Relaxed structures: HfZrSi2O8

One point defect at a time was put into HfZrSi2O8: Si vacancy (site 1 of 2); Hf-on-Si antisite (site 2 of 2). The perfect cell has 24 atoms. Its lattice was held, and the atoms relaxed.

A neutral Si vacancy (site 1 of 2) in HfZrSi2O8 (I-4), 24-atom cell, spin-polarized, relaxed in PBE (GPAW):
23
Lattice="-2.3854 -2.3854 -5.288 2.3854 2.3854 -5.288 4.7707 -4.7707 0" pbc="T T T"
O 3.608 -3.046 -8.811
O 1.163 -1.725 -8.811
Hf 2.446 -4.74 -7.935
Hf 2.325 -0.031 -7.935
O 0.801 -3.681 -7.089
O 5.446 -3.527 -7.086
O -0.675 -1.243 -7.086
O 3.969 -1.09 -7.089
O 3.292 -3.743 -6.235
O 1.479 -1.028 -6.235
Zr 0 0 -5.249
O 5.914 -3.099 -4.438
O -1.144 -1.672 -4.438
O 1.011 -3.26 -4.332
O 3.759 -1.511 -4.332
O 3.664 -3.963 -3.453
O 1.107 -0.808 -3.453
Si 2.389 -4.641 -2.647
Si 2.382 -0.129 -2.647
O 4.061 -3.519 -0.853
O 0.71 -1.251 -0.853
Zr 2.385 -2.385 -0.031
Si 0 0 -0.011

A neutral Hf-on-Si antisite (site 2 of 2) in HfZrSi2O8 (I-4), 24-atom cell, relaxed in PBE (GPAW):
24
Lattice="-2.3854 -2.3854 -5.288 2.3854 2.3854 -5.288 4.7707 -4.7707 0" pbc="T T T"
O 1.465 -1.541 -8.896
O 3.546 -3.185 -8.745
Hf 2.385 -4.771 -7.916
Si 4.771 -2.385 -7.908
O 5.567 -3.611 -7.091
O 3.974 -1.16 -7.091
O 0.863 -3.856 -6.994
O -0.863 -0.915 -6.994
O 1.517 -1.22 -6.213
O 3.183 -3.52 -6.096
Zr 0.088 -4.792 -5.279
Zr 4.683 -4.749 -5.279
Si 2.362 -2.338 -5.294
Si 2.408 2.338 -5.294
O 1.203 -3.165 -4.461
O -1.203 -1.606 -4.461
O 6.04 -3.266 -4.389
O 3.502 -1.505 -4.389
O 0.921 -0.844 -3.608
O 3.61 -3.971 -3.457
Hf 0 -2.385 -2.675
Hf 2.385 0 -2.652
O 0.868 -1.165 -0.925
O 3.973 -3.636 -0.808
